Relaxed structures: Sc3In2N5

Biaxial strain was applied to Sc3In2N5 in the (001) plane. Positive strain is tensile. The atoms and the rest of the lattice relaxed, so that the only stress is the imposed one.

Sc3In2N5 (I4/mmm), relaxed in PBE:
{"group": "I4/mmm", "cell": {"a": 3.244, "c": 23.029}, "sites": [["In", "4e", 0, 0, 0.1984], ["N", "2b", 0, 0, 0.5], ["N", "4e", 0, 0, 0.0955], ["N", "4e", 0, 0, 0.3021], ["Sc", "2a", 0, 0, 0], ["Sc", "4e", 0, 0, 0.4028]]}

Sc3In2N5 (I4/mmm), +0.5% biaxial strain in the (001) plane, relaxed in PBE:
{"group": "I4/mmm", "cell": {"a": 3.261, "c": 22.936}, "sites": [["In", "4e", 0, 0, 0.1985], ["N", "2b", 0, 0, 0.5], ["N", "4e", 0, 0, 0.0956], ["N", "4e", 0, 0, 0.3019], ["Sc", "2a", 0, 0, 0], ["Sc", "4e", 0, 0, 0.4026]]}

Sc3In2N5 (I4/mmm), +1% biaxial strain in the (001) plane, relaxed in PBE:
{"group": "I4/mmm", "cell": {"a": 3.277, "c": 22.846}, "sites": [["In", "4e", 0, 0, 0.1985], ["N", "2b", 0, 0, 0.5], ["N", "4e", 0, 0, 0.0957], ["N", "4e", 0, 0, 0.3018], ["Sc", "2a", 0, 0, 0], ["Sc", "4e", 0, 0, 0.4025]]}

Sc3In2N5 (I4/mmm), +1.5% biaxial strain in the (001) plane, relaxed in PBE:
{"group": "I4/mmm", "cell": {"a": 3.293, "c": 22.757}, "sites": [["In", "4e", 0, 0, 0.1986], ["N", "2b", 0, 0, 0.5], ["N", "4e", 0, 0, 0.0959], ["N", "4e", 0, 0, 0.3017], ["Sc", "2a", 0, 0, 0], ["Sc", "4e", 0, 0, 0.4024]]}

Sc3In2N5 (I4/mmm), +1.5% biaxial strain in the (001) plane, other dimensions held, relaxed in PBE:
{"group": "I4/mmm", "cell": {"a": 3.293, "c": 23.029}, "sites": [["In", "4e", 0, 0, 0.1985], ["N", "2b", 0, 0, 0.5], ["N", "4e", 0, 0, 0.0955], ["N", "4e", 0, 0, 0.302], ["Sc", "2a", 0, 0, 0], ["Sc", "4e", 0, 0, 0.4027]]}
